Relaxed structures: Co2P2O7

In Co2P2O7, one Co atom in 6 was replaced by Zn or Bi. All runs used one cell of 33 atoms, in which the atoms and the lattice relaxed.

Zn substituting for Co in Co2P2O7 (C2/m), 1 in 6, spin-polarized, relaxed in r2SCAN:
{"group": "C2", "cell": {"a": 12.254, "b": 8.306, "c": 6.999, "beta": 96.05}, "sites": [["Co", "2a", 0, 0.6466, 0], ["Co", "4c", 0.1632, 0.5236, 0.6647], ["Co", "4c", 0.1702, 0.1442, 0.6666], ["O", "2b", 0, 0.8776, 0.5], ["O", "4c", 0.003, 0.4828, 0.2208], ["O", "4c", 0.0105, 0.1785, 0.7735], ["O", "4c", 0.0543, 0.8409, 0.1757], ["O", "4c", 0.1127, 0.3301, 0.4861], ["O", "4c", 0.1582, 0.6902, 0.4517], ["O", "4c", 0.1611, 0.299, 0.1566], ["O", "4c", 0.1614, 0.6773, 0.8987], ["O", "4c", 0.1752, 0.9802, 0.8779], ["O", "4c", 0.1752, 0.994, 0.4335], ["O", "4c", 0.2225, 0.3344, 0.841], ["P", "4c", 0.0616, 0.3262, 0.2781], ["P", "4c", 0.1025, 0.847, 0.386], ["P", "4c", 0.2322, 0.8259, 0.9477], ["Zn", "2a", 0, 0.0274, 0]]}

Zn substituting for Co in Co2P2O7 (C2/m), 1 in 6, spin-polarized, relaxed in PBEsol:
{"group": "C2", "cell": {"a": 12.202, "b": 8.266, "c": 6.976, "beta": 95.63}, "sites": [["Co", "2a", 0, 0.6475, 0], ["Co", "4c", 0.1619, 0.5236, 0.6641], ["Co", "4c", 0.1735, 0.1465, 0.6653], ["O", "2b", 0, 0.8751, 0.5], ["O", "4c", 0.0014, 0.4847, 0.2208], ["O", "4c", 0.0144, 0.1765, 0.7705], ["O", "4c", 0.0545, 0.8415, 0.1725], ["O", "4c", 0.1131, 0.3311, 0.4863], ["O", "4c", 0.1571, 0.2921, 0.1504], ["O", "4c", 0.1602, 0.6885, 0.4496], ["O", "4c", 0.1605, 0.6763, 0.8978], ["O", "4c", 0.1759, 0.9967, 0.4325], ["O", "4c", 0.1783, 0.9818, 0.873], ["O", "4c", 0.2238, 0.3363, 0.8386], ["P", "4c", 0.0594, 0.3254, 0.2785], ["P", "4c", 0.1035, 0.8474, 0.3842], ["P", "4c", 0.2329, 0.8255, 0.9475], ["Zn", "2a", 0, 0.0298, 0]]}

Bi substituting for Co in Co2P2O7 (C2/m), 1 in 6, spin-polarized, relaxed in r2SCAN:
{"group": "C2", "cell": {"a": 12.132, "b": 8.455, "c": 7.208, "beta": 95.25}, "sites": [["Bi", "2a", 0, 0.034, 0], ["Co", "2a", 0, 0.6372, 0], ["Co", "4c", 0.1652, 0.5205, 0.6761], ["Co", "4c", 0.1774, 0.1539, 0.6436], ["O", "2b", 0, 0.8728, 0.5], ["O", "4c", 0.0015, 0.4845, 0.2217], ["O", "4c", 0.0146, 0.1891, 0.728], ["O", "4c", 0.0543, 0.827, 0.1859], ["O", "4c", 0.1252, 0.3505, 0.4764], ["O", "4c", 0.1484, 0.2883, 0.1422], ["O", "4c", 0.1624, 0.6939, 0.4602], ["O", "4c", 0.1651, 0.6757, 0.8976], ["O", "4c", 0.1711, 0.9953, 0.4216], ["O", "4c", 0.1812, 0.9723, 0.8724], ["O", "4c", 0.2241, 0.329, 0.8458], ["P", "4c", 0.0611, 0.3346, 0.288], ["P", "4c", 0.1041, 0.8434, 0.3906], ["P", "4c", 0.2369, 0.8199, 0.948]]}

Bi substituting for Co in Co2P2O7 (C2/m), 1 in 6, spin-polarized, relaxed in PBEsol:
{"group": "C2", "cell": {"a": 12.123, "b": 8.338, "c": 7.214, "beta": 94.28}, "sites": [["Bi", "2a", 0, 0.0342, 0], ["Co", "2a", 0, 0.6366, 0], ["Co", "4c", 0.1663, 0.5146, 0.6761], ["Co", "4c", 0.1789, 0.1644, 0.6409], ["O", "2b", 0, 0.8789, 0.5], ["O", "4c", 0.0008, 0.4866, 0.7792], ["O", "4c", 0.0175, 0.186, 0.7248], ["O", "4c", 0.0547, 0.8258, 0.1854], ["O", "4c", 0.1253, 0.3522, 0.4723], ["O", "4c", 0.1455, 0.2838, 0.1372], ["O", "4c", 0.1615, 0.6915, 0.4612], ["O", "4c", 0.1647, 0.6717, 0.8973], ["O", "4c", 0.1724, 0.9992, 0.42], ["O", "4c", 0.1827, 0.9739, 0.8714], ["O", "4c", 0.2259, 0.3284, 0.8442], ["P", "4c", 0.059, 0.334, 0.2867], ["P", "4c", 0.1046, 0.8446, 0.3899], ["P", "4c", 0.2366, 0.8185, 0.9481]]}
